Relaxed structures: In4GaP2Sb3

Biaxial strain was applied to In4GaP2Sb3 in the (0001) plane. Positive strain is tensile. Indices refer to the conventional cell of the ordered crystal (R3m). The atoms and the rest of the lattice relaxed, so that the only stress is the imposed one.

In4GaP2Sb3 (R3m), relaxed in r2SCAN (our DFT code):
{"group": "R3m", "cell": {"a": 4.391, "c": 53.93}, "sites": [["Ga", "3a", 0, 0, 0.4066], ["In", "3a", 0, 0, 0.0048], ["In", "3a", 0, 0, 0.1927], ["In", "3a", 0, 0, 0.5989], ["In", "3a", 0, 0, 0.7979], ["P", "3a", 0, 0, 0.4504], ["P", "3a", 0, 0, 0.8455], ["Sb", "3a", 0, 0, 0.0571], ["Sb", "3a", 0, 0, 0.2453], ["Sb", "3a", 0, 0, 0.651]]}

In4GaP2Sb3 (R3m), relaxed in PBEsol (our DFT code):
{"group": "R3m", "cell": {"a": 4.37, "c": 53.606}, "sites": [["Ga", "3a", 0, 0, 0.4067], ["In", "3a", 0, 0, 0.0051], ["In", "3a", 0, 0, 0.1922], ["In", "3a", 0, 0, 0.5988], ["In", "3a", 0, 0, 0.7977], ["P", "3a", 0, 0, 0.4507], ["P", "3a", 0, 0, 0.8455], ["Sb", "3a", 0, 0, 0.0573], ["Sb", "3a", 0, 0, 0.245], ["Sb", "3a", 0, 0, 0.651]]}

In4GaP2Sb3 (R3m), relaxed in HSE06 (our DFT code):
{"group": "R3m", "cell": {"a": 4.385, "c": 53.892}, "sites": [["Ga", "3a", 0, 0, 0.4064], ["In", "3a", 0, 0, 0.0046], ["In", "3a", 0, 0, 0.193], ["In", "3a", 0, 0, 0.5989], ["In", "3a", 0, 0, 0.7979], ["P", "3a", 0, 0, 0.4505], ["P", "3a", 0, 0, 0.8455], ["Sb", "3a", 0, 0, 0.0568], ["Sb", "3a", 0, 0, 0.2454], ["Sb", "3a", 0, 0, 0.651]]}

In4GaP2Sb3 (R3m), relaxed in LDA (CP2K):
{"group": "R3m", "cell": {"a": 4.338, "c": 53.167}, "sites": [["Ga", "3a", 0, 0, 0.4066], ["In", "3a", 0, 0, 0.005], ["In", "3a", 0, 0, 0.1924], ["In", "3a", 0, 0, 0.5988], ["In", "3a", 0, 0, 0.7977], ["P", "3a", 0, 0, 0.4507], ["P", "3a", 0, 0, 0.8455], ["Sb", "3a", 0, 0, 0.0572], ["Sb", "3a", 0, 0, 0.2451], ["Sb", "3a", 0, 0, 0.651]]}

In4GaP2Sb3 (R3m), -2% biaxial strain in the (0001) plane, relaxed in r2SCAN (our DFT code):
{"group": "R3m", "cell": {"a": 4.303, "c": 54.535}, "sites": [["Ga", "3a", 0, 0, 0.5932], ["In", "3a", 0, 0, 0.2019], ["In", "3a", 0, 0, 0.4007], ["In", "3a", 0, 0, 0.8071], ["In", "3a", 0, 0, 0.9947], ["P", "3a", 0, 0, 0.1549], ["P", "3a", 0, 0, 0.5498], ["Sb", "3a", 0, 0, 0.3493], ["Sb", "3a", 0, 0, 0.7552], ["Sb", "3a", 0, 0, 0.9431]]}

In4GaP2Sb3 (R3m), -2% biaxial strain in the (0001) plane, relaxed in PBEsol (our DFT code):
{"group": "R3m", "cell": {"a": 4.282, "c": 54.254}, "sites": [["Ga", "3a", 0, 0, 0.4071], ["In", "3a", 0, 0, 0.0056], ["In", "3a", 0, 0, 0.1924], ["In", "3a", 0, 0, 0.5993], ["In", "3a", 0, 0, 0.7979], ["P", "3a", 0, 0, 0.4504], ["P", "3a", 0, 0, 0.8451], ["Sb", "3a", 0, 0, 0.0571], ["Sb", "3a", 0, 0, 0.2445], ["Sb", "3a", 0, 0, 0.6506]]}

In4GaP2Sb3 (R3m), -2% biaxial strain in the (0001) plane, relaxed in TM (VASP):
{"group": "R3m", "cell": {"a": 4.276, "c": 54.253}, "sites": [["Ga", "3a", 0, 0, 0.4071], ["In", "3a", 0, 0, 0.0058], ["In", "3a", 0, 0, 0.1923], ["In", "3a", 0, 0, 0.5994], ["In", "3a", 0, 0, 0.7979], ["P", "3a", 0, 0, 0.4504], ["P", "3a", 0, 0, 0.8449], ["Sb", "3a", 0, 0, 0.0572], ["Sb", "3a", 0, 0, 0.2443], ["Sb", "3a", 0, 0, 0.6507]]}

In4GaP2Sb3 (R3m), -2% biaxial strain in the (0001) plane, relaxed in HSE06 (our DFT code):
{"group": "R3m", "cell": {"a": 4.297, "c": 54.505}, "sites": [["Ga", "3a", 0, 0, 0.4067], ["In", "3a", 0, 0, 0.0051], ["In", "3a", 0, 0, 0.1931], ["In", "3a", 0, 0, 0.5993], ["In", "3a", 0, 0, 0.7981], ["P", "3a", 0, 0, 0.4502], ["P", "3a", 0, 0, 0.8452], ["Sb", "3a", 0, 0, 0.0567], ["Sb", "3a", 0, 0, 0.2449], ["Sb", "3a", 0, 0, 0.6506]]}

In4GaP2Sb3 (R3m), -2% biaxial strain in the (0001) plane, relaxed in LDA (CP2K):
{"group": "R3m", "cell": {"a": 4.251, "c": 53.811}, "sites": [["Ga", "3a", 0, 0, 0.4069], ["In", "3a", 0, 0, 0.0055], ["In", "3a", 0, 0, 0.1926], ["In", "3a", 0, 0, 0.5993], ["In", "3a", 0, 0, 0.7979], ["P", "3a", 0, 0, 0.4503], ["P", "3a", 0, 0, 0.8452], ["Sb", "3a", 0, 0, 0.057], ["Sb", "3a", 0, 0, 0.2446], ["Sb", "3a", 0, 0, 0.6507]]}

In4GaP2Sb3 (R3m), -1% biaxial strain in the (0001) plane, relaxed in r2SCAN (our DFT code):
{"group": "R3m", "cell": {"a": 4.347, "c": 54.231}, "sites": [["Ga", "3a", 0, 0, 0.4067], ["In", "3a", 0, 0, 0.005], ["In", "3a", 0, 0, 0.1929], ["In", "3a", 0, 0, 0.5991], ["In", "3a", 0, 0, 0.798], ["P", "3a", 0, 0, 0.4503], ["P", "3a", 0, 0, 0.8453], ["Sb", "3a", 0, 0, 0.0569], ["Sb", "3a", 0, 0, 0.245], ["Sb", "3a", 0, 0, 0.6509]]}

In4GaP2Sb3 (R3m), -1% biaxial strain in the (0001) plane, relaxed in PBEsol (our DFT code):
{"group": "R3m", "cell": {"a": 4.326, "c": 53.924}, "sites": [["Ga", "3a", 0, 0, 0.5931], ["In", "3a", 0, 0, 0.2022], ["In", "3a", 0, 0, 0.4009], ["In", "3a", 0, 0, 0.8077], ["In", "3a", 0, 0, 0.9947], ["P", "3a", 0, 0, 0.1547], ["P", "3a", 0, 0, 0.5494], ["Sb", "3a", 0, 0, 0.3492], ["Sb", "3a", 0, 0, 0.7553], ["Sb", "3a", 0, 0, 0.9428]]}

In4GaP2Sb3 (R3m), -1% biaxial strain in the (0001) plane, relaxed in TM (VASP):
{"group": "R3m", "cell": {"a": 4.32, "c": 53.852}, "sites": [["Ga", "3a", 0, 0, 0.5929], ["In", "3a", 0, 0, 0.2023], ["In", "3a", 0, 0, 0.401], ["In", "3a", 0, 0, 0.8079], ["In", "3a", 0, 0, 0.9944], ["P", "3a", 0, 0, 0.1549], ["P", "3a", 0, 0, 0.5493], ["Sb", "3a", 0, 0, 0.3492], ["Sb", "3a", 0, 0, 0.7555], ["Sb", "3a", 0, 0, 0.9425]]}

In4GaP2Sb3 (R3m), -1% biaxial strain in the (0001) plane, relaxed in HSE06 (our DFT code):
{"group": "R3m", "cell": {"a": 4.341, "c": 54.19}, "sites": [["Ga", "3a", 0, 0, 0.4066], ["In", "3a", 0, 0, 0.0048], ["In", "3a", 0, 0, 0.193], ["In", "3a", 0, 0, 0.5991], ["In", "3a", 0, 0, 0.798], ["P", "3a", 0, 0, 0.4504], ["P", "3a", 0, 0, 0.8454], ["Sb", "3a", 0, 0, 0.0568], ["Sb", "3a", 0, 0, 0.2451], ["Sb", "3a", 0, 0, 0.6508]]}

In4GaP2Sb3 (R3m), -1% biaxial strain in the (0001) plane, relaxed in LDA (CP2K):
{"group": "R3m", "cell": {"a": 4.294, "c": 53.484}, "sites": [["Ga", "3a", 0, 0, 0.5933], ["In", "3a", 0, 0, 0.2022], ["In", "3a", 0, 0, 0.4009], ["In", "3a", 0, 0, 0.8075], ["In", "3a", 0, 0, 0.9948], ["P", "3a", 0, 0, 0.1546], ["P", "3a", 0, 0, 0.5495], ["Sb", "3a", 0, 0, 0.3492], ["Sb", "3a", 0, 0, 0.7551], ["Sb", "3a", 0, 0, 0.9429]]}

In4GaP2Sb3 (R3m), +1% biaxial strain in the (0001) plane, relaxed in r2SCAN (our DFT code):
{"group": "R3m", "cell": {"a": 4.435, "c": 53.622}, "sites": [["Ga", "3a", 0, 0, 0.5935], ["In", "3a", 0, 0, 0.2023], ["In", "3a", 0, 0, 0.4014], ["In", "3a", 0, 0, 0.8075], ["In", "3a", 0, 0, 0.9954], ["P", "3a", 0, 0, 0.1543], ["P", "3a", 0, 0, 0.5494], ["Sb", "3a", 0, 0, 0.3488], ["Sb", "3a", 0, 0, 0.7546], ["Sb", "3a", 0, 0, 0.9428]]}

In4GaP2Sb3 (R3m), +1% biaxial strain in the (0001) plane, relaxed in PBEsol (our DFT code):
{"group": "R3m", "cell": {"a": 4.413, "c": 53.301}, "sites": [["Ga", "3a", 0, 0, 0.4066], ["In", "3a", 0, 0, 0.0048], ["In", "3a", 0, 0, 0.1921], ["In", "3a", 0, 0, 0.5986], ["In", "3a", 0, 0, 0.7976], ["P", "3a", 0, 0, 0.4509], ["P", "3a", 0, 0, 0.8456], ["Sb", "3a", 0, 0, 0.0574], ["Sb", "3a", 0, 0, 0.2452], ["Sb", "3a", 0, 0, 0.6511]]}

In4GaP2Sb3 (R3m), +1% biaxial strain in the (0001) plane, relaxed in TM (VASP):
{"group": "R3m", "cell": {"a": 4.407, "c": 53.215}, "sites": [["Ga", "3a", 0, 0, 0.4063], ["In", "3a", 0, 0, 0.0049], ["In", "3a", 0, 0, 0.1921], ["In", "3a", 0, 0, 0.5988], ["In", "3a", 0, 0, 0.7974], ["P", "3a", 0, 0, 0.4508], ["P", "3a", 0, 0, 0.8456], ["Sb", "3a", 0, 0, 0.0575], ["Sb", "3a", 0, 0, 0.2452], ["Sb", "3a", 0, 0, 0.6513]]}

In4GaP2Sb3 (R3m), +1% biaxial strain in the (0001) plane, relaxed in HSE06 (our DFT code):
{"group": "R3m", "cell": {"a": 4.429, "c": 53.61}, "sites": [["Ga", "3a", 0, 0, 0.5937], ["In", "3a", 0, 0, 0.2022], ["In", "3a", 0, 0, 0.4013], ["In", "3a", 0, 0, 0.8071], ["In", "3a", 0, 0, 0.9957], ["P", "3a", 0, 0, 0.1543], ["P", "3a", 0, 0, 0.5494], ["Sb", "3a", 0, 0, 0.3489], ["Sb", "3a", 0, 0, 0.7544], ["Sb", "3a", 0, 0, 0.9431]]}

In4GaP2Sb3 (R3m), +1% biaxial strain in the (0001) plane, relaxed in LDA (CP2K):
{"group": "R3m", "cell": {"a": 4.381, "c": 52.865}, "sites": [["Ga", "3a", 0, 0, 0.4064], ["In", "3a", 0, 0, 0.0047], ["In", "3a", 0, 0, 0.1923], ["In", "3a", 0, 0, 0.5986], ["In", "3a", 0, 0, 0.7976], ["P", "3a", 0, 0, 0.4508], ["P", "3a", 0, 0, 0.8457], ["Sb", "3a", 0, 0, 0.0573], ["Sb", "3a", 0, 0, 0.2453], ["Sb", "3a", 0, 0, 0.6512]]}

In4GaP2Sb3 (R3m), +2% biaxial strain in the (0001) plane, relaxed in r2SCAN (our DFT code):
{"group": "R3m", "cell": {"a": 4.479, "c": 53.325}, "sites": [["Ga", "3a", 0, 0, 0.4064], ["In", "3a", 0, 0, 0.0044], ["In", "3a", 0, 0, 0.1923], ["In", "3a", 0, 0, 0.5984], ["In", "3a", 0, 0, 0.7976], ["P", "3a", 0, 0, 0.4508], ["P", "3a", 0, 0, 0.8458], ["Sb", "3a", 0, 0, 0.0574], ["Sb", "3a", 0, 0, 0.2456], ["Sb", "3a", 0, 0, 0.6513]]}

In4GaP2Sb3 (R3m), +2% biaxial strain in the (0001) plane, relaxed in PBEsol (our DFT code):
{"group": "R3m", "cell": {"a": 4.457, "c": 53.006}, "sites": [["Ga", "3a", 0, 0, 0.5935], ["In", "3a", 0, 0, 0.2025], ["In", "3a", 0, 0, 0.4016], ["In", "3a", 0, 0, 0.808], ["In", "3a", 0, 0, 0.9954], ["P", "3a", 0, 0, 0.1542], ["P", "3a", 0, 0, 0.549], ["Sb", "3a", 0, 0, 0.3487], ["Sb", "3a", 0, 0, 0.7545], ["Sb", "3a", 0, 0, 0.9425]]}

In4GaP2Sb3 (R3m), +2% biaxial strain in the (0001) plane, relaxed in TM (VASP):
{"group": "R3m", "cell": {"a": 4.45, "c": 52.882}, "sites": [["Ga", "3a", 0, 0, 0.5937], ["In", "3a", 0, 0, 0.2028], ["In", "3a", 0, 0, 0.4015], ["In", "3a", 0, 0, 0.808], ["In", "3a", 0, 0, 0.9953], ["P", "3a", 0, 0, 0.1542], ["P", "3a", 0, 0, 0.549], ["Sb", "3a", 0, 0, 0.3486], ["Sb", "3a", 0, 0, 0.7546], ["Sb", "3a", 0, 0, 0.9423]]}

In4GaP2Sb3 (R3m), +2% biaxial strain in the (0001) plane, relaxed in HSE06 (our DFT code):
{"group": "R3m", "cell": {"a": 4.472, "c": 53.333}, "sites": [["Ga", "3a", 0, 0, 0.4061], ["In", "3a", 0, 0, 0.004], ["In", "3a", 0, 0, 0.1929], ["In", "3a", 0, 0, 0.5985], ["In", "3a", 0, 0, 0.7977], ["P", "3a", 0, 0, 0.4507], ["P", "3a", 0, 0, 0.8459], ["Sb", "3a", 0, 0, 0.057], ["Sb", "3a", 0, 0, 0.2459], ["Sb", "3a", 0, 0, 0.6513]]}

In4GaP2Sb3 (R3m), +2% biaxial strain in the (0001) plane, relaxed in LDA (CP2K):
{"group": "R3m", "cell": {"a": 4.424, "c": 52.569}, "sites": [["Ga", "3a", 0, 0, 0.5937], ["In", "3a", 0, 0, 0.2025], ["In", "3a", 0, 0, 0.4016], ["In", "3a", 0, 0, 0.8078], ["In", "3a", 0, 0, 0.9955], ["P", "3a", 0, 0, 0.1541], ["P", "3a", 0, 0, 0.5491], ["Sb", "3a", 0, 0, 0.3487], ["Sb", "3a", 0, 0, 0.7544], ["Sb", "3a", 0, 0, 0.9426]]}

In4GaP2Sb3 (R3m), +2% biaxial strain in the (0001) plane, other dimensions held, relaxed in r2SCAN (our DFT code):
{"group": "R3m", "cell": {"a": 4.479, "c": 53.93}, "sites": [["Ga", "3a", 0, 0, 0.4065], ["In", "3a", 0, 0, 0.0045], ["In", "3a", 0, 0, 0.1925], ["In", "3a", 0, 0, 0.5986], ["In", "3a", 0, 0, 0.7977], ["P", "3a", 0, 0, 0.4506], ["P", "3a", 0, 0, 0.8457], ["Sb", "3a", 0, 0, 0.0572], ["Sb", "3a", 0, 0, 0.2456], ["Sb", "3a", 0, 0, 0.6512]]}

In4GaP2Sb3 (R3m), +2% biaxial strain in the (0001) plane, other dimensions held, relaxed in PBEsol (our DFT code):
{"group": "R3m", "cell": {"a": 4.457, "c": 53.606}, "sites": [["Ga", "3a", 0, 0, 0.5934], ["In", "3a", 0, 0, 0.2024], ["In", "3a", 0, 0, 0.4014], ["In", "3a", 0, 0, 0.8078], ["In", "3a", 0, 0, 0.9953], ["P", "3a", 0, 0, 0.1544], ["P", "3a", 0, 0, 0.5492], ["Sb", "3a", 0, 0, 0.3488], ["Sb", "3a", 0, 0, 0.7546], ["Sb", "3a", 0, 0, 0.9426]]}

In4GaP2Sb3 (R3m), +2% biaxial strain in the (0001) plane, other dimensions held, relaxed in HSE06 (our DFT code):
{"group": "R3m", "cell": {"a": 4.472, "c": 53.894}, "sites": [["Ga", "3a", 0, 0, 0.4063], ["In", "3a", 0, 0, 0.0042], ["In", "3a", 0, 0, 0.1929], ["In", "3a", 0, 0, 0.5986], ["In", "3a", 0, 0, 0.7978], ["P", "3a", 0, 0, 0.4506], ["P", "3a", 0, 0, 0.8457], ["Sb", "3a", 0, 0, 0.0569], ["Sb", "3a", 0, 0, 0.2458], ["Sb", "3a", 0, 0, 0.6512]]}

In4GaP2Sb3 (R3m), +2% biaxial strain in the (0001) plane, other dimensions held, relaxed in LDA (CP2K):
{"group": "R3m", "cell": {"a": 4.424, "c": 53.168}, "sites": [["Ga", "3a", 0, 0, 0.5936], ["In", "3a", 0, 0, 0.2024], ["In", "3a", 0, 0, 0.4014], ["In", "3a", 0, 0, 0.8077], ["In", "3a", 0, 0, 0.9954], ["P", "3a", 0, 0, 0.1543], ["P", "3a", 0, 0, 0.5492], ["Sb", "3a", 0, 0, 0.3488], ["Sb", "3a", 0, 0, 0.7545], ["Sb", "3a", 0, 0, 0.9427]]}
